Relaxed structures: AgTlSnF6

One point defect at a time was put into AgTlSnF6: Tl interstitial; H interstitial. The perfect cell has 27 atoms. Its lattice was held, and the atoms relaxed.

AgTlSnF6 (P312), relaxed in r2SCAN (VASP):
{"group": "P312", "cell": {"a": 6.071, "c": 5.354}, "sites": [["Ag", "1d", "1/3", "2/3", 0.5], ["F", "6l", 0.4015, 0.0577, 0.7088], ["Sn", "1f", "2/3", "1/3", 0.5], ["Tl", "1a", 0, 0, 0]]}

AgTlSnF6 (P312), relaxed in PBEsol (VASP):
{"group": "P312", "cell": {"a": 6.012, "c": 5.467}, "sites": [["Ag", "1d", "1/3", "2/3", 0.5], ["F", "6l", 0.397, 0.055, 0.706], ["Sn", "1f", "2/3", "1/3", 0.5], ["Tl", "1a", 0, 0, 0]]}

A neutral Tl interstitial in AgTlSnF6 (P312), 27-atom cell, spin-polarized, relaxed in r2SCAN (VASP):
{"group": "R3", "cell": {"a": 10.515, "c": 16.062}, "sites": [["Ag", "3a", 0, 0, 0.1871], ["Ag", "3a", 0, 0, 0.3529], ["Ag", "3a", 0, 0, 0.8624], ["F", "9b", 0.0155, 0.1867, 0.7554], ["F", "9b", 0.0471, 0.2192, 0.0962], ["F", "9b", 0.0535, 0.1957, 0.4536], ["F", "9b", 0.1421, 0.3618, 0.2515], ["F", "9b", 0.1724, 0.8115, 0.8861], ["F", "9b", 0.1866, 0.4124, 0.5771], ["Sn", "9b", 0.0115, 0.3445, 0.5032], ["Tl", "3a", 0, 0, 0.6114], ["Tl", "9b", 0.0173, 0.6805, 0.0219]]}

A neutral Tl interstitial in AgTlSnF6 (P312), 27-atom cell, spin-polarized, relaxed in PBEsol (VASP) (doubtful: a reported test of magnetic order or of stability may not show what is said of it):
{"group": "R3", "cell": {"a": 10.413, "c": 16.4}, "sites": [["Ag", "3a", 0, 0, 0.1941], ["Ag", "3a", 0, 0, 0.3556], ["Ag", "3a", 0, 0, 0.857], ["F", "9b", 0.0302, 0.1965, 0.7565], ["F", "9b", 0.0599, 0.2223, 0.1001], ["F", "9b", 0.062, 0.2013, 0.4505], ["F", "9b", 0.1498, 0.375, 0.2507], ["F", "9b", 0.1835, 0.8073, 0.8873], ["F", "9b", 0.1885, 0.4179, 0.5745], ["Sn", "9b", 0.009, 0.3415, 0.5029], ["Tl", "3a", 0, 0, 0.6227], ["Tl", "9b", 0.0248, 0.6816, 0.0171]]}
